Crystal record: Mg4IrAgSn2 (P-6m2)

This crystal was derived from Mg4IrRhSn2 (P-6m2) by replacing Rh by Ag.

Our DFT code relaxed the cell in r2SCAN, with our DFT code's soft PAW datasets, plane waves to 500 eV, Gaussian smearing of 0.1 eV. A copy was also relaxed with PBEsol (our DFT code), the machine-learned potential PET-OMAD-S and rVV10 (VASP).

Computing times, on virtual CPUs of a shared AMD EPYC server
Method | k-points | One run
r2SCAN (our DFT code) | 10×10×5 | 84 s on 1 CPU
r2SCAN (GPAW) | 10×10×5 | not given
PBEsol (our DFT code) | 10×10×5 | 42 s on 1 CPU
rVV10 (VASP) | 10×10×5 | not given
MS-PBEl (VASP) | 10×10×5 | not given
LAK (VASP) | 10×10×5 | not given
HSE06 (our DFT code) | 8×8×4 | 45 s on 6 CPUs
HISS (our DFT code) | 8×8×4 | 50 s on 6 CPUs
PET-OMAD-S | n/a | under 1 s on 1 CPU
One run is the wall time to compute the 8-atom cell from scratch, at fixed geometry with those k-points, plus any analysis of its bands, orbitals and charges, which differs between methods.

The density of states is a broadened average over interpolated bands, and can be 20% or more from the value at the Fermi level itself.

{"space_group": "P-6m2 (No. 187)", "abc_angstrom": [4.623, 4.623, 8.71], "angles": [90, 90, 120], "sites": [["Mg", "2i", 0.6667, 0.3333, 0.3389], ["Mg", "2g", 0, 0, 0.1866], ["Ag", "1e", 0.6667, 0.3333, 0], ["Sn", "1c", 0.3333, 0.6667, 0], ["Sn", "1d", 0.3333, 0.6667, 0.5], ["Ir", "1b", 0, 0, 0.5]]}

Property | r2SCAN | PBEsol | PET-OMAD-S | rVV10
Formation energy (eV/atom) | −0.262 | −0.271 | −0.266 | −0.204
Volume per atom (Å³) | 20.15 | 19.92 | 19.91 | 21.01
Bulk modulus (GPa) | n/a | 79 | 75 | n/a
Density of states at E_F (states/eV per atom) | 0.22 | 0.26 | n/a | 0.30
Shear modulus (GPa) | n/a | 34 | 27 | n/a
Debye temperature from elasticity (K) | n/a | 278 | 250 | n/a
Highest phonon at Γ (cm⁻¹) | n/a | 298 | 297 | n/a

It has no band gap in r2SCAN. It has none in HSE06 or HISS either.

At 0 K, PBEsol finds an imaginary vibration in a supercell of 144 atoms, which may only come from too few k-points.